Relaxed structures: MgAlB2C2

In MgAlB2C2, every Al atom was replaced by Ga, Cd or In. Each began in the structure of MgAlB2C2, and the atoms and the lattice relaxed within its symmetry.

MgAlB2C2 (Pmm2), unstable to distortion according to a learned potential, relaxed in revTPSS (VASP):
{"group": "Pmm2", "cell": {"a": 2.59, "b": 4.964, "c": 4.962}, "sites": [["Al", "1a", 0, 0, 0.1756], ["B", "1b", 0, 0.5, 0.2735], ["B", "1d", 0.5, 0.5, 0.0496], ["C", "1b", 0, 0.5, 0.5864], ["C", "1d", 0.5, 0.5, 0.7365], ["Mg", "1c", 0.5, 0, 0.6784]]}

MgGaB2C2 (Pmm2), unstable to distortion according to a learned potential, relaxed in revTPSS (VASP):
{"group": "Pmm2", "cell": {"a": 2.587, "b": 5.021, "c": 4.926}, "sites": [["B", "1b", 0, 0.5, 0.2738], ["B", "1d", 0.5, 0.5, 0.0502], ["C", "1b", 0, 0.5, 0.5871], ["C", "1d", 0.5, 0.5, 0.7373], ["Ga", "1a", 0, 0, 0.1739], ["Mg", "1c", 0.5, 0, 0.6776]]}

MgCdB2C2 (Pmm2), unstable to distortion according to a learned potential, relaxed in revTPSS (VASP):
{"group": "Pmm2", "cell": {"a": 2.625, "b": 5.182, "c": 4.989}, "sites": [["B", "1b", 0, 0.5, 0.2779], ["B", "1d", 0.5, 0.5, 0.0514], ["C", "1b", 0, 0.5, 0.5903], ["C", "1d", 0.5, 0.5, 0.7391], ["Cd", "1a", 0, 0, 0.1704], ["Mg", "1c", 0.5, 0, 0.671]]}

MgInB2C2 (Pmm2), unstable to distortion according to a learned potential, relaxed in revTPSS (VASP):
{"group": "Pmm2", "cell": {"a": 2.656, "b": 5.295, "c": 4.981}, "sites": [["B", "1b", 0, 0.5, 0.2668], ["B", "1d", 0.5, 0.5, 0.0431], ["C", "1b", 0, 0.5, 0.5802], ["C", "1d", 0.5, 0.5, 0.7298], ["In", "1a", 0, 0, 0.1885], ["Mg", "1c", 0.5, 0, 0.6916]]}

MgGaB2C2 (Pmm2), held on the lattice of MgAlB2C2, relaxed in PBEsol (VASP):
{"group": "Pmm2", "cell": {"a": 2.587, "b": 4.932, "c": 4.962}, "sites": [["B", "1b", 0, 0.5, 0.2749], ["B", "1d", 0.5, 0.5, 0.0499], ["C", "1b", 0, 0.5, 0.5881], ["C", "1d", 0.5, 0.5, 0.7371], ["Ga", "1a", 0, 0, 0.1733], ["Mg", "1c", 0.5, 0, 0.6767]]}

MgGaB2C2 (Pmm2), held on the lattice of MgAlB2C2, relaxed in revTPSS (VASP):
{"group": "Pmm2", "cell": {"a": 2.591, "b": 4.963, "c": 4.962}, "sites": [["B", "1b", 0, 0.5, 0.2748], ["B", "1d", 0.5, 0.5, 0.0503], ["C", "1b", 0, 0.5, 0.5876], ["C", "1d", 0.5, 0.5, 0.7378], ["Ga", "1a", 0, 0, 0.1729], ["Mg", "1c", 0.5, 0, 0.6765]]}
